Computed properties of Cu2V4O11 (C2/m)

Cu2V4O11 was modelled from Ag2V4O11 (C2/m) by replacing Ag by Cu.

Method
PBE: plane-wave DFT (VASP), gave the structure
SevenNet-0+D3(BJ): machine-learned potential, relaxed for itself

Computing times, on virtual CPUs of a shared server
Method | k-points | One run
PBE (VASP) | 6×6×6 | 5.1 min on 6 CPUs
LAK (VASP) | 6×6×6 | 5.6 min on 16 CPUs
SevenNet-0+D3(BJ) | n/a | under 1 s on 1 CPU
One run is the wall time to compute the 17-atom cell from scratch, at fixed geometry with those k-points, plus any analysis of its bands, orbitals and charges, which differs between methods.

A machine-learned potential finds that this structure, once disturbed, distorts and gains at least 51 meV per atom.

Structure
The crystal is monoclinic (C2/m). Its primitive cell in extended XYZ format, in Å:
17
Lattice="0 -3.4611 0 4.2482 1.7306 6.1506 -4.7533 1.7306 6.3653" pbc="T T T"
O 1.245 0 6.247
O -1.75 0 6.268
O -0.261 0 8.486
O -0.244 0 4.029
O 2.593 -1.731 4.112
O -3.098 1.731 8.404
O 0 0 0
O 0.077 1.731 10.572
O -2.392 -1.731 4.201
O 1.887 1.731 8.315
O -0.582 -1.731 1.944
V 1.413 0 7.902
V -1.918 0 4.614
V -0.55 0 10.733
V 0.045 0 1.783
Cu 0.785 -1.731 4.844
Cu -1.29 1.731 7.672

V has 4 O at 1.63 to 1.85 Å; Cu has 5 O at 1.95 to 2.28 Å.

Stability
At 0 K, SevenNet-0+D3(BJ) finds it unstable, with imaginary vibration at the zone centre (down to 26i cm⁻¹).

Properties
Band gap (eV): PBE gives 0.04
Formation energy (eV/atom): PBE gives −1.947
Volume per atom (Å³): PBE gives 11.46, SevenNet-0+D3(BJ) gives 11.16